Relaxed structures: Tl

The outermost plane of Tl on both faces of a (0001) film of Tl was replaced by Al, Cd or In. The film has 5 atoms in its cell. They relaxed, at the in-plane lattice that an earlier step gave it.

A (0001) film of Tl, about 14 Å thick, relaxed in PBE (VASP):
5
Lattice="3.6178 0 0 -1.8089 3.1331 0 0 0 24.1173" pbc="T T F"
Tl 0 2.089 6.536
Tl 1.809 1.044 9.342
Tl 0 2.089 12.059
Tl 1.809 1.044 14.776
Tl 0 2.089 17.582

A (0001) film of Tl, about 14 Å thick, relaxed in LDA (SIESTA):
5
Lattice="3.6178 0 0 -1.8089 3.1331 0 0 0 24.1173" pbc="T T F"
Tl 0 2.089 7.002
Tl 1.809 1.044 9.573
Tl 0 2.089 12.059
Tl 1.809 1.044 14.545
Tl 0 2.089 17.115

A (0001) film of Tl, about 14 Å thick, with Al for the outermost Tl, relaxed in PBE (VASP):
5
Lattice="3.6178 0 0 -1.8089 3.1331 0 0 0 24.0445" pbc="T T F"
Al 0 2.089 6.983
Tl 1.809 1.044 9.263
Tl 0 2.089 12.022
Tl 1.809 1.044 14.781
Al 0 2.089 17.061

A (0001) film of Tl, about 14 Å thick, with Al for the outermost Tl, relaxed in LDA (SIESTA):
5
Lattice="3.6178 0 0 -1.8089 3.1331 0 0 0 24.0445" pbc="T T F"
Al 0 2.089 7.28
Tl 1.809 1.044 9.47
Tl 0 2.089 12.022
Tl 1.809 1.044 14.574
Al 0 2.089 16.764

A (0001) film of Tl, about 14 Å thick, with Cd for the outermost Tl, relaxed in PBE (VASP):
5
Lattice="3.6178 0 0 -1.8089 3.1331 0 0 0 24.0445" pbc="T T F"
Cd 0 2.089 6.584
Tl 1.809 1.044 9.185
Tl 0 2.089 12.022
Tl 1.809 1.044 14.859
Cd 0 2.089 17.461

A (0001) film of Tl, about 14 Å thick, with Cd for the outermost Tl, relaxed in LDA (SIESTA):
5
Lattice="3.6178 0 0 -1.8089 3.1331 0 0 0 24.0445" pbc="T T F"
Cd 0 2.089 7.107
Tl 1.809 1.044 9.447
Tl 0 2.089 12.022
Tl 1.809 1.044 14.597
Cd 0 2.089 16.937

A (0001) film of Tl, about 14 Å thick, with In for the outermost Tl, relaxed in PBE (VASP):
5
Lattice="3.6178 0 0 -1.8089 3.1331 0 0 0 24.0445" pbc="T T F"
In 0 2.089 6.58
Tl 1.809 1.044 9.291
Tl 0 2.089 12.022
Tl 1.809 1.044 14.753
In 0 2.089 17.465

A (0001) film of Tl, about 14 Å thick, with In for the outermost Tl, relaxed in LDA (SIESTA):
5
Lattice="3.6178 0 0 -1.8089 3.1331 0 0 0 24.0445" pbc="T T F"
In 0 2.089 7.056
Tl 1.809 1.044 9.522
Tl 0 2.089 12.022
Tl 1.809 1.044 14.522
In 0 2.089 16.988
